Relaxed structures: Sn4S5SeTe2

In Sn4S5SeTe2, one S atom in 10 (site 5 of 5) was replaced by Cl, As or Br. All runs used one cell of 24 atoms, in which the atoms and the lattice relaxed.

Sn4S5SeTe2 (Pm), relaxed in r2SCAN+D3(BJ):
{"group": "Pm", "cell": {"a": 6.541, "b": 3.777, "c": 12.456, "beta": 90.01}, "sites": [["S", "1a", 0.0007, 0, 0.9766], ["S", "1a", 0.6668, 0, 0.7479], ["S", "1a", 0.9993, 0, 0.5135], ["S", "1b", 0.1666, 0.5, 0.7471], ["S", "1b", 0.5005, 0.5, 0.513], ["Se", "1b", 0.5, 0.5, 0.9894], ["Sn", "1a", 0.3313, 0, 0.8614], ["Sn", "1a", 0.6665, 0, 0.3979], ["Sn", "1b", 0.1664, 0.5, 0.3994], ["Sn", "1b", 0.8354, 0.5, 0.8617], ["Te", "1a", 0.3319, 0, 0.2465], ["Te", "1b", 0.8347, 0.5, 0.2458]]}

Sn4S5SeTe2 (Pm), relaxed in rVV10:
{"group": "Pm", "cell": {"a": 6.677, "b": 3.853, "c": 12.316, "beta": 90.06}, "sites": [["S", "1a", 0.0015, 0, 0.9793], ["S", "1a", 0.6672, 0, 0.7419], ["S", "1a", 0.9977, 0, 0.5212], ["S", "1b", 0.167, 0.5, 0.7413], ["S", "1b", 0.5008, 0.5, 0.5197], ["Se", "1b", 0.5011, 0.5, 0.9936], ["Sn", "1a", 0.3319, 0, 0.8597], ["Sn", "1a", 0.6656, 0, 0.3997], ["Sn", "1b", 0.1659, 0.5, 0.4044], ["Sn", "1b", 0.8361, 0.5, 0.8599], ["Te", "1a", 0.3272, 0, 0.2407], ["Te", "1b", 0.838, 0.5, 0.2388]]}

Sn4S5SeTe2 (Pm), relaxed in HSE06+D3(BJ):
{"group": "Pm", "cell": {"a": 6.469, "b": 3.738, "c": 11.939, "beta": 90.01}, "sites": [["S", "1a", 0.0008, 0, 0.9823], ["S", "1a", 0.667, 0, 0.7453], ["S", "1a", 0.9988, 0, 0.5163], ["S", "1b", 0.1664, 0.5, 0.7443], ["S", "1b", 0.5012, 0.5, 0.5155], ["Se", "1b", 0.4999, 0.5, 0.9952], ["Sn", "1a", 0.3315, 0, 0.8623], ["Sn", "1a", 0.6666, 0, 0.3955], ["Sn", "1b", 0.1666, 0.5, 0.3983], ["Sn", "1b", 0.8353, 0.5, 0.8631], ["Te", "1a", 0.3307, 0, 0.2416], ["Te", "1b", 0.8352, 0.5, 0.2404]]}

Cl substituting for S (site 5 of 5) in Sn4S5SeTe2 (Pm), 1 in 10, relaxed in r2SCAN+D3(BJ):
24
Lattice="0 -7.6412 0 6.6053 -3.8206 0.0183 0.0347 3.8206 12.3667" pbc="T T T"
Se 3.338 -5.731 0.13
Se 3.33 -1.91 0.137
S 0.025 -3.817 0.287
S 0.025 -0.003 0.287
Sn 4.442 -7.641 1.719
Sn 1.114 -5.731 1.705
Sn 4.442 -3.82 1.719
Sn 1.113 -1.91 1.712
S 5.528 -9.551 3.139
S 2.222 -7.639 3.112
S 5.526 -5.731 3.131
S 2.222 -3.823 3.112
Cl 3.319 -5.731 5.958
S 0.045 -3.751 6.009
S 3.226 -1.91 6.024
S 0.045 -0.07 6.009
Sn 5.503 -1.91 7.379
Sn 5.616 -5.731 7.543
Sn 2.144 -3.722 7.557
Sn 2.144 -0.098 7.557
Te 4.416 -3.815 9.261
Te 4.416 -0.006 9.261
Te 1.078 1.91 9.264
Te 1.085 -1.91 9.474

Cl substituting for S (site 5 of 5) in Sn4S5SeTe2 (Pm), 1 in 10, relaxed in rVV10:
24
Lattice="0 -7.7749 0 6.7267 -3.8875 0.0199 0.0387 3.8875 12.2614" pbc="T T T"
Se 3.403 -5.831 0.086
Se 3.393 -1.944 0.086
S 0.028 -3.884 0.255
S 0.028 -0.003 0.255
Sn 4.527 -7.776 1.729
Sn 1.137 -5.831 1.72
Sn 4.527 -3.887 1.729
Sn 1.137 -1.944 1.717
S 5.63 -9.719 3.189
S 2.264 -7.777 3.158
S 5.635 -5.831 3.175
S 2.264 -3.886 3.158
Cl 3.376 -5.831 5.835
S 0.056 -3.831 5.853
S 3.279 -1.944 5.881
S 0.056 -0.056 5.853
Sn 5.598 -1.944 7.192
Sn 5.714 -5.831 7.433
Sn 2.186 -3.798 7.484
Sn 2.186 -0.09 7.484
Te 4.531 -3.852 9.265
Te 4.531 -0.035 9.265
Te 1.038 1.944 9.285
Te 1.093 -1.944 9.469

Cl substituting for S (site 5 of 5) in Sn4S5SeTe2 (Pm), 1 in 10, relaxed in HSE06+D3(BJ):
24
Lattice="0 -7.5494 0 6.5235 -3.7747 0.0121 0.024 3.7747 11.8982" pbc="T T T"
Se 3.293 -5.662 0.055
Se 3.279 -1.887 0.065
S 0.013 -3.77 0.212
S 0.013 -0.005 0.212
Sn 4.378 -7.551 1.64
Sn 1.093 -5.662 1.621
Sn 4.378 -3.773 1.64
Sn 1.093 -1.887 1.63
S 5.455 -9.437 3.046
S 2.187 -7.546 3.018
S 5.454 -5.662 3.035
S 2.187 -3.778 3.018
Cl 3.279 -5.662 5.699
S 0.043 -3.708 5.748
S 0.043 -0.066 5.748
S 3.187 -1.887 5.765
Sn 5.434 -1.887 7.101
Sn 5.543 -5.662 7.257
Sn 2.118 -3.679 7.291
Sn 2.118 -0.096 7.291
Te 4.371 -3.771 8.972
Te 4.371 -0.004 8.972
Te 1.058 1.887 8.985
Te 1.063 -1.887 9.184

As substituting for S (site 5 of 5) in Sn4S5SeTe2 (Pm), 1 in 10, relaxed in r2SCAN+D3(BJ):
24
Lattice="0 -7.545 0 6.529 -3.7725 -0.0071 -0.0121 3.7725 12.5729" pbc="T T T"
Se 3.254 -5.659 0.148
Se 3.269 -1.886 0.134
S 6.522 -7.554 0.297
S 6.522 -3.763 0.297
Sn 4.365 -7.547 1.735
Sn 1.072 -5.659 1.746
Sn 4.365 -3.771 1.735
Sn 1.074 -1.886 1.72
S 5.437 -9.431 3.165
S 2.175 -7.555 3.156
S 5.446 -5.659 3.156
S 2.175 -3.763 3.156
As 3.248 -5.659 5.956
S 6.51 -7.571 6.149
S 6.51 -3.746 6.149
S 3.28 -1.886 6.159
Sn 5.392 -5.659 7.513
Sn 2.191 -3.81 7.537
Sn 2.191 0.038 7.537
Sn 5.432 -1.886 7.571
Te 1.074 -1.886 9.377
Te 4.379 -3.746 9.549
Te 4.379 -0.027 9.549
Te 1.036 1.886 9.564

As substituting for S (site 5 of 5) in Sn4S5SeTe2 (Pm), 1 in 10, relaxed in rVV10:
24
Lattice="0 -7.7105 0 6.6724 -3.8552 -0.0145 -0.0269 3.8552 12.3592" pbc="T T T"
Se 3.308 -5.783 0.088
Se 3.331 -1.928 0.067
S 6.659 -7.723 0.255
S 6.659 -3.842 0.255
Sn 4.455 -7.713 1.725
Sn 1.087 -5.783 1.748
Sn 4.455 -3.852 1.725
Sn 1.091 -1.928 1.726
S 5.547 -9.638 3.187
S 2.225 -7.71 3.2
S 5.547 -5.783 3.187
S 2.225 -3.856 3.2
As 3.298 -5.783 5.722
S -0.003 -3.873 5.941
S -0.003 0.017 5.941
S 3.322 -1.928 5.958
Sn 5.517 -5.783 7.307
Sn 5.547 -1.928 7.331
Sn 2.238 -3.893 7.39
Sn 2.238 0.038 7.39
Te 1.061 -1.928 9.299
Te 4.512 -3.809 9.463
Te 4.512 -0.046 9.463
Te 0.999 1.928 9.491

As substituting for S (site 5 of 5) in Sn4S5SeTe2 (Pm), 1 in 10, relaxed in HSE06+D3(BJ):
24
Lattice="0 -7.4461 0 6.4499 -3.723 -0.0069 -0.0122 3.723 12.0729" pbc="T T T"
Se 3.205 -5.585 0.079
Se 3.226 -1.862 0.057
S 6.438 -7.459 0.224
S 6.438 -3.71 0.224
Sn 1.056 -1.862 1.636
Sn 4.305 -7.449 1.66
Sn 1.054 -5.585 1.674
Sn 4.305 -3.721 1.66
S 5.364 -9.308 3.079
S 2.142 -7.461 3.07
S 5.378 -5.585 3.067
S 2.142 -3.708 3.07
As 3.206 -5.585 5.672
S -0.004 -3.746 5.866
S 3.239 -1.862 5.877
S -0.004 0.023 5.866
Sn 5.333 -5.585 7.213
Sn 2.173 -3.763 7.262
Sn 5.373 -1.862 7.259
Sn 2.173 0.04 7.262
Te 1.053 -1.862 9.073
Te 4.341 -3.693 9.234
Te 4.341 -0.03 9.234
Te 1.012 1.862 9.254

Br substituting for S (site 5 of 5) in Sn4S5SeTe2 (Pm), 1 in 10, relaxed in r2SCAN+D3(BJ):
24
Lattice="0 -7.6524 0 6.6162 -3.8262 0.0176 0.0333 3.8262 12.4585" pbc="T T T"
Se 3.342 -5.739 0.13
Se 3.341 -1.913 0.128
S 0.021 -3.828 0.279
S 0.021 0.002 0.279
Sn 4.45 -7.654 1.713
Sn 1.113 -5.739 1.701
Sn 4.45 -3.824 1.713
Sn 1.114 -1.913 1.69
S 5.537 -9.566 3.136
S 2.22 -7.659 3.099
S 5.545 -5.739 3.117
S 2.22 -3.82 3.099
Br 3.316 -5.739 5.889
S 0.045 -3.757 6.102
S 3.232 -1.913 6.117
S 0.045 -0.069 6.102
Sn 5.513 -1.913 7.467
Sn 5.631 -5.739 7.637
Sn 2.146 -3.724 7.649
Sn 2.146 -0.102 7.649
Te 4.424 -3.817 9.347
Te 4.424 -0.009 9.347
Te 1.077 1.913 9.349
Te 1.088 -1.913 9.564

Br substituting for S (site 5 of 5) in Sn4S5SeTe2 (Pm), 1 in 10, relaxed in rVV10:
24
Lattice="0 -7.7859 0 6.7383 -3.8929 0.018 0.0349 3.8929 12.3456" pbc="T T T"
Se 3.406 -9.732 0.074
Se 3.404 -5.839 0.088
S 0.021 -3.899 0.246
S 0.021 0.006 0.246
Sn 4.534 -7.789 1.725
Sn 1.134 -5.839 1.718
Sn 4.534 -3.89 1.725
Sn 1.136 -1.946 1.688
S 2.258 -7.801 3.144
S 2.258 -3.878 3.144
S 5.639 -9.732 3.19
S 5.657 -5.839 3.16
Br 3.375 -5.839 5.756
S 0.057 -3.83 5.94
S 0.057 -0.062 5.94
S 3.279 -1.946 5.965
Sn 5.607 -1.946 7.263
Sn 5.732 -5.839 7.525
Sn 2.188 -3.799 7.571
Sn 2.188 -0.094 7.571
Te 4.542 -3.849 9.346
Te 4.542 -0.043 9.346
Te 1.031 1.946 9.367
Te 1.097 -1.946 9.554

Br substituting for S (site 5 of 5) in Sn4S5SeTe2 (Pm), 1 in 10, relaxed in HSE06+D3(BJ):
24
Lattice="0 -7.5573 0 6.5318 -3.7787 0.0122 0.0239 3.7787 11.9911" pbc="T T T"
Se 3.296 -9.447 0.056
Se 3.299 -5.668 0.061
S 0.014 -3.782 0.207
S 0.014 0.003 0.207
Sn 4.388 -7.56 1.64
Sn 1.096 -5.668 1.623
Sn 4.388 -3.775 1.64
Sn 1.097 -1.889 1.606
S 2.186 -7.566 3.009
S 5.476 -5.668 3.026
S 2.186 -3.77 3.009
S 5.465 -9.447 3.05
Br 3.27 -5.668 5.635
S 0.039 -3.714 5.835
S 0.039 -0.064 5.835
S 3.188 -1.889 5.852
Sn 5.438 -1.889 7.183
Sn 5.556 -5.668 7.349
Sn 2.116 -3.68 7.38
Sn 2.116 -0.099 7.38
Te 4.374 -3.772 9.057
Te 4.374 -0.007 9.057
Te 1.053 1.889 9.071
Te 1.065 -1.889 9.273
